Relaxed structures: Hf3Ru2CoAs3

Biaxial strain was applied to Hf3Ru2CoAs3 in the (001) plane. Positive strain is tensile. Indices refer to the conventional cell of the ordered crystal (Amm2). On the hexagonal axes of the simpler crystal in which Co and Ru aren't told apart, (001) is of the type {11-20}. The atoms and the rest of the lattice relaxed, so that the only stress is the imposed one.

Hf3Ru2CoAs3 (Amm2), -0.75% biaxial strain in the (001) plane, relaxed in PBE (VASP):
{"group": "Amm2", "cell": {"a": 3.883, "b": 11.288, "c": 6.472}, "sites": [["As", "2b", 0.5, 0, 0.9788], ["As", "4d", 0, 0.1623, 0.5096], ["Co", "2a", 0, 0, 0.7534], ["Hf", "2b", 0.5, 0, 0.4101], ["Hf", "4e", 0.5, 0.2128, 0.7953], ["Ru", "4d", 0, 0.1219, 0.1241]]}

Hf3Ru2CoAs3 (Amm2), +0.75% biaxial strain in the (001) plane, relaxed in PBE (VASP):
{"group": "Amm2", "cell": {"a": 3.942, "b": 11.459, "c": 6.382}, "sites": [["As", "2b", 0.5, 0, 0.975], ["As", "4d", 0, 0.1627, 0.5103], ["Co", "2a", 0, 0, 0.7507], ["Hf", "2b", 0.5, 0, 0.4114], ["Hf", "4e", 0.5, 0.2135, 0.7978], ["Ru", "4d", 0, 0.121, 0.1233]]}

Hf3Ru2CoAs3 (Amm2), +1.5% biaxial strain in the (001) plane, relaxed in PBE (VASP):
{"group": "Amm2", "cell": {"a": 3.972, "b": 11.544, "c": 6.343}, "sites": [["As", "2b", 0.5, 0, 0.9732], ["As", "4d", 0, 0.1629, 0.5106], ["Co", "2a", 0, 0, 0.7495], ["Hf", "2b", 0.5, 0, 0.4119], ["Hf", "4e", 0.5, 0.2137, 0.7991], ["Ru", "4d", 0, 0.1205, 0.123]]}

Hf3Ru2CoAs3 (Amm2), +1.5% biaxial strain in the (001) plane, other dimensions held, relaxed in PBE (VASP):
{"group": "Amm2", "cell": {"a": 3.972, "b": 11.544, "c": 6.425}, "sites": [["As", "2b", 0.5, 0, 0.9746], ["As", "4d", 0, 0.1628, 0.5103], ["Co", "2a", 0, 0, 0.7508], ["Hf", "2b", 0.5, 0, 0.4102], ["Hf", "4e", 0.5, 0.2135, 0.7979], ["Ru", "4d", 0, 0.1208, 0.1239]]}
